Crystal record: HfTiVN3 (P3m1)

The starting structure is that of HfN (Fm-3m), with 1/3 of the Hf replaced by V and 1/3 of the Hf replaced by Ti in one ordered arrangement.

Method
We optimised the atoms and lattice with plane-wave PBE, keeping the symmetry. For comparison we relaxed it with the machine-learned potential PET-OMat-S.

Computing times, on virtual CPUs of a shared Intel Xeon (Granite Rapids) server
Method | k-points | One run
PBE | 13×13×5 | 61 s on 1 CPU
r2SCAN+rVV10 | 13×13×5 | 55 s on 1 CPU
PET-OMat-S | n/a | under 1 s on 1 CPU
One run is the wall time to compute the 6-atom cell from scratch, at fixed geometry with those k-points, plus any analysis of its bands, orbitals and charges, which differs between methods.

The density of states is a broadened average over interpolated bands, and can be 20% or more from the value at the Fermi level itself. The properties listed below are for a state without spin. A further run found that under PBE a magnetic state lies lower, so the missing moment comes from the set-up and isn't that functional's prediction.

Properties
Property | Method and value
Formation energy (eV/atom) | PBE gives −1.406, PET-OMat-S gives −1.517
Volume per atom (Å³) | PBE gives 10.07, PET-OMat-S gives 10.12
Bulk modulus (GPa) | PBE gives 267, PET-OMat-S gives 238
Density of states at E_F (states/eV per atom) | PBE gives 0.51
Shear modulus (GPa) | PBE gives 162, PET-OMat-S gives 137
Debye temperature from elasticity (K) | PBE gives 658, PET-OMat-S gives 606
Highest phonon at Γ (cm⁻¹) | PBE gives 564, PET-OMat-S gives 551

It has no band gap in PBE, and the states at the Fermi level are mainly V d and Ti d.

Stability
At 0 K, PBE finds no imaginary vibration at the zone centre.

Structure
The crystal is trigonal (P3m1). Its primitive cell in extended XYZ format, in Å:
6
Lattice="3.075 0 0 -1.5375 2.6631 0 0 0 7.3753" pbc="T T T"
N 0 1.775 1.115
N 0 0 3.765
N 1.538 0.888 6.174
Ti 0 1.775 5.031
V 0 0 7.305
Hf 1.538 0.888 2.423